Computed properties of Ti2PtNiSi4 (Pm)

The starting structure is that of PtSi (Pnma), with 1/2 of the Pt replaced by Ti and 1/4 of the Pt replaced by Ni in one ordered arrangement.

The geometry is from PBE (Quantum ESPRESSO, 45 Ry cutoff) under symmetry constraints. Single-point runs followed with r2SCAN (VASP). Values from the machine-learned potential SevenNet-0 follow a separate relaxation.

Computing times, on virtual CPUs of a shared server
Method | k-points | One run
PBE (Quantum ESPRESSO) | 6×10×7 | 2.4 min on 8 CPUs
r2SCAN (VASP) | 6×10×7 | not given
SevenNet-0 | n/a | under 1 s on 1 CPU
One run is the wall time to compute the 8-atom cell from scratch, at fixed geometry with those k-points, plus any analysis of its bands, orbitals and charges, which differs between methods.

The density of states is a broadened average over interpolated bands, and can be 20% or more from the value at the Fermi level itself. The properties listed below are for a state with no moment on Ni.

The crystal is monoclinic (Pm). Its primitive cell in JSON:
{"lattice_angstrom": [[6.0027, 0.0, 0.0262], [0.0, 3.6618, 0.0], [0.032, 0.0, 5.4127]], "species": ["Si", "Si", "Si", "Si", "Ti", "Ti", "Ni", "Pt"], "fractional": [[0.6733, 0.0, 0.0654], [0.3328, 0.5, 0.899], [0.2338, 0.0, 0.3629], [0.7552, 0.5, 0.6672], [0.0267, 0.0, 0.7891], [0.9745, 0.5, 0.2176], [0.4991, 0.0, 0.6899], [0.5045, 0.5, 0.3088]]}

Property | Method and value
Formation energy (eV/atom) | PBE gives −0.505, SevenNet-0 gives −0.575
Bulk modulus (GPa) | SevenNet-0 gives 150
Density of states within 0.4 eV of E_F (states/eV per atom) | PBE gives 0.44, r2SCAN gives 0.39

At 0 K, SevenNet-0 finds it unstable, with imaginary vibration in a supercell of 64 atoms (down to 45i cm⁻¹).